Relaxed structures: ZrRhCuSi2

In ZrRhCuSi2, a fraction x of the Rh atoms was replaced by Co. Every composition used one cell of 15 atoms with 3 of these sites, and the atoms and the lattice relaxed.

ZrRhCuSi2 (F222), relaxed in r2SCAN (VASP):
{"group": "F222", "cell": {"a": 5.339, "b": 5.341, "c": 10.334}, "sites": [["Cu", "4c", 0.25, 0.25, 0.25], ["Rh", "4d", 0.25, 0.25, 0.75], ["Si", "8g", 0, 0, 0.3886], ["Zr", "4a", 0, 0, 0]]}

ZrRhCuSi2 (F222), relaxed in PBEsol (Quantum ESPRESSO):
{"group": "F222", "cell": {"a": 5.298, "b": 5.299, "c": 10.326}, "sites": [["Cu", "4c", 0.25, 0.25, 0.25], ["Rh", "4d", 0.25, 0.25, 0.75], ["Si", "8g", 0, 0, 0.389], ["Zr", "4a", 0, 0, 0]]}

Zr3CoRh2Cu3Si6 (F222), relaxed in PBEsol (Quantum ESPRESSO):
{"group": "F222", "cell": {"a": 5.278, "b": 10.191, "c": 15.834}, "sites": [["Co", "4c", 0.25, 0.25, 0.25], ["Cu", "4d", 0.25, 0.25, 0.75], ["Cu", "8h", 0.25, 0.25, 0.0852], ["Rh", "8h", 0.25, 0.25, 0.5841], ["Si", "8f", 0, 0.1119, 0], ["Si", "16k", 0.0078, 0.1133, 0.3304], ["Zr", "4b", 0, 0, 0.5], ["Zr", "8g", 0, 0, 0.1669]]}

Zr3Co2RhCu3Si6 (F222), relaxed in PBEsol (Quantum ESPRESSO):
{"group": "F222", "cell": {"a": 5.25, "b": 10.07, "c": 15.751}, "sites": [["Co", "8h", 0.25, 0.25, 0.5822], ["Cu", "4d", 0.25, 0.25, 0.75], ["Cu", "8h", 0.25, 0.25, 0.0817], ["Rh", "4c", 0.25, 0.25, 0.25], ["Si", "8f", 0, 0.1153, 0], ["Si", "16k", 0.0081, 0.1142, 0.6636], ["Zr", "4b", 0, 0, 0.5], ["Zr", "8g", 0, 0, 0.1662]]}

ZrCoCuSi2 (F222), relaxed in r2SCAN (VASP):
{"group": "F222", "cell": {"a": 5.255, "b": 5.256, "c": 9.965}, "sites": [["Co", "4d", 0.25, 0.25, 0.75], ["Cu", "4c", 0.25, 0.25, 0.25], ["Si", "8g", 0, 0, 0.3834], ["Zr", "4a", 0, 0, 0]]}

ZrCoCuSi2 (F222), relaxed in PBEsol (Quantum ESPRESSO):
{"group": "F222", "cell": {"a": 5.214, "b": 5.215, "c": 9.969}, "sites": [["Co", "4d", 0.25, 0.25, 0.75], ["Cu", "4c", 0.25, 0.25, 0.25], ["Si", "8g", 0, 0, 0.384], ["Zr", "4a", 0, 0, 0]]}
